Relaxed structures: GeSi3C3Sn

In GeSi3C3Sn, every Ge atom was replaced by Hf, Ta or Pb. Each began in the structure of GeSi3C3Sn, and the atoms and the lattice relaxed within its symmetry.

GeSi3C3Sn (R3m), unstable to distortion according to a learned potential, relaxed in rev-vdW-DF2 (VASP):
{"group": "R3m", "cell": {"a": 3.094, "c": 41.08}, "sites": [["C", "3a", 0, 0, 0.2699], ["C", "3a", 0, 0, 0.7255], ["C", "3a", 0, 0, 0.998], ["Ge", "3a", 0, 0, 0.5271], ["Si", "3a", 0, 0, 0.0446], ["Si", "3a", 0, 0, 0.3163], ["Si", "3a", 0, 0, 0.588], ["Sn", "3a", 0, 0, 0.7805]]}

GeSi3C3Sn (R3m), unstable to distortion according to a learned potential, relaxed in vdW-DF-cx (SIESTA):
{"group": "R3m", "cell": {"a": 3.105, "c": 41.015}, "sites": [["C", "3a", 0, 0, 0.0019], ["C", "3a", 0, 0, 0.274], ["C", "3a", 0, 0, 0.7304], ["Ge", "3a", 0, 0, 0.4736], ["Si", "3a", 0, 0, 0.4124], ["Si", "3a", 0, 0, 0.6837], ["Si", "3a", 0, 0, 0.9552], ["Sn", "3a", 0, 0, 0.2188]]}

HfSi3C3Sn (R3m), unstable to distortion according to a learned potential, relaxed in vdW-DF-cx (SIESTA):
{"group": "R3m", "cell": {"a": 3.13, "c": 39.363}, "sites": [["C", "3a", 0, 0, 0.0001], ["C", "3a", 0, 0, 0.2699], ["C", "3a", 0, 0, 0.7311], ["Hf", "3a", 0, 0, 0.4856], ["Si", "3a", 0, 0, 0.4147], ["Si", "3a", 0, 0, 0.6831], ["Si", "3a", 0, 0, 0.952], ["Sn", "3a", 0, 0, 0.2136]]}

TaSi3C3Sn (R3m), unstable to distortion according to a learned potential, relaxed in vdW-DF-cx (SIESTA):
{"group": "R3m", "cell": {"a": 3.098, "c": 38.805}, "sites": [["C", "3a", 0, 0, 0.2677], ["C", "3a", 0, 0, 0.7311], ["C", "3a", 0, 0, 0.9998], ["Si", "3a", 0, 0, 0.0484], ["Si", "3a", 0, 0, 0.3163], ["Si", "3a", 0, 0, 0.5835], ["Sn", "3a", 0, 0, 0.788], ["Ta", "3a", 0, 0, 0.5153]]}

PbSi3C3Sn (R3m), relaxed in vdW-DF-cx (SIESTA):
{"group": "R3m", "cell": {"a": 3.148, "c": 42.769}, "sites": [["C", "3a", 0, 0, 0.0015], ["C", "3a", 0, 0, 0.2764], ["C", "3a", 0, 0, 0.7273], ["Pb", "3a", 0, 0, 0.4739], ["Si", "3a", 0, 0, 0.4083], ["Si", "3a", 0, 0, 0.6825], ["Si", "3a", 0, 0, 0.9567], ["Sn", "3a", 0, 0, 0.2234]]}
